Relaxed structures: Ga3Al2NP4

The outermost plane of P on both faces of a (010) film of Ga3Al2NP4 was replaced by As or Sb. The film has 40 atoms in its cell. They relaxed, at the in-plane lattice that an earlier step gave it.

A (010) film of Ga3Al2NP4, about 8 Å thick (on the ordered crystal's own axes), relaxed in PBEsol:
40
Lattice="11.0366 0.0015 0 -2.427 8.786 0 0 0 18.5939" pbc="T T F"
P 7.207 1.412 6.19
P 2.61 2.928 6.215
P 3.517 6.715 6.232
P -1.083 8.274 6.151
Ga 5.307 8.037 6.829
Ga 8.83 2.917 6.917
Al 4.082 4.563 6.929
N 8.761 4.786 6.931
Al -1.001 6.072 6.935
Ga 3.087 0.785 7.019
Al -2.253 8.777 8.136
Al 5.97 1.515 8.237
Ga 1.449 3.492 8.19
P -0.513 2.234 8.339
Ga 2.504 7.246 8.314
N 4.407 0.402 8.397
Ga 7.66 5.15 8.449
P 0.707 5.7 8.447
P 6.918 7.39 8.372
P 5.68 3.872 8.465
Ga 3.356 0.756 10.145
P 7.439 1.308 10.147
P -1.052 8.265 10.129
P 2.614 2.996 10.222
N 8.712 4.795 10.197
Ga 9.236 2.854 10.28
P 3.791 6.628 10.255
Al -0.762 5.908 10.357
Ga 5.754 7.886 10.404
Al 4.478 4.385 10.458
Ga 7.392 5.179 11.575
Al 10.814 0.17 11.665
N 4.456 0.392 11.663
Al 5.731 1.68 11.659
Ga 2.098 7.31 11.676
Ga 1.003 3.643 11.765
P 10.249 2.322 12.362
P 5.648 3.882 12.443
P 0.475 5.805 12.404
P 6.915 7.322 12.379

A (010) film of Ga3Al2NP4, about 8 Å thick (on the ordered crystal's own axes), with As for the outermost P, relaxed in PBEsol:
40
Lattice="11.0366 0.0015 0 -2.427 8.786 0 0 0 19.2927" pbc="T T F"
As -1.114 8.264 6.34
As 7.182 1.444 6.388
As 2.594 2.923 6.419
As 3.464 6.727 6.458
Ga 5.341 8.033 7.153
Ga 3.125 0.747 7.332
Ga 8.854 2.938 7.25
Al 4.122 4.553 7.261
N 8.752 4.795 7.296
Al -0.992 6.049 7.284
Ga 1.457 3.505 8.529
Al -2.26 8.779 8.465
Al 5.961 1.511 8.576
P -0.502 2.239 8.684
Ga 2.507 7.245 8.68
P 6.914 7.393 8.738
N 4.403 0.398 8.753
P 5.677 3.868 8.844
Ga 7.655 5.152 8.809
P 0.705 5.705 8.824
P -1.054 8.26 10.449
Ga 3.35 0.758 10.483
P 7.437 1.313 10.469
N 8.708 4.792 10.54
Ga 9.239 2.853 10.612
P 2.61 2.999 10.555
P 3.802 6.633 10.608
Al -0.771 5.903 10.716
Al 4.472 4.386 10.827
Ga 5.762 7.898 10.763
Al 10.854 0.161 12.032
N 4.447 0.401 11.997
Al 5.74 1.657 12.008
Ga 7.43 5.141 11.96
Ga 2.123 7.33 12.042
Ga 1.036 3.639 12.14
As 10.196 2.335 12.835
As 0.45 5.836 12.905
As 6.899 7.316 12.874
As 5.618 3.871 12.953

A (010) film of Ga3Al2NP4, about 8 Å thick (on the ordered crystal's own axes), with Sb for the outermost P, relaxed in PBEsol:
40
Lattice="11.0366 0.0015 0 -2.427 8.786 0 0 0 19.2927" pbc="T T F"
Sb -1.154 8.192 6.008
Sb 7.169 1.51 6.077
Sb 2.601 2.921 6.161
Sb 3.315 6.774 6.243
Ga 5.392 8.03 7.1
Ga 3.209 0.64 7.225
Ga 8.913 2.983 7.216
Al 4.206 4.572 7.264
Al -0.965 5.99 7.306
N 8.733 4.811 7.361
Al -2.279 8.775 8.401
Al 5.927 1.508 8.525
Ga 1.473 3.538 8.509
N 4.384 0.393 8.747
P -0.474 2.244 8.672
Ga 2.502 7.248 8.728
P 6.896 7.401 8.755
P 5.669 3.859 8.916
Ga 7.634 5.16 8.856
P 0.695 5.717 8.908
Ga 3.329 0.766 10.437
P 7.427 1.325 10.385
P -1.063 8.252 10.377
P 2.591 3.007 10.538
N 8.689 4.787 10.546
Ga 9.233 2.856 10.565
P 3.831 6.637 10.621
Al -0.804 5.901 10.767
Ga 5.777 7.932 10.784
Al 4.453 4.383 10.892
N 4.428 0.417 11.931
Al 10.938 0.18 12.029
Al 5.766 1.598 11.986
Ga 7.514 5.034 12.067
Ga 2.182 7.375 12.077
Ga 1.087 3.636 12.192
Sb 10.047 2.382 13.049
Sb 6.906 7.315 13.131
Sb 0.437 5.902 13.215
Sb 5.577 3.8 13.285
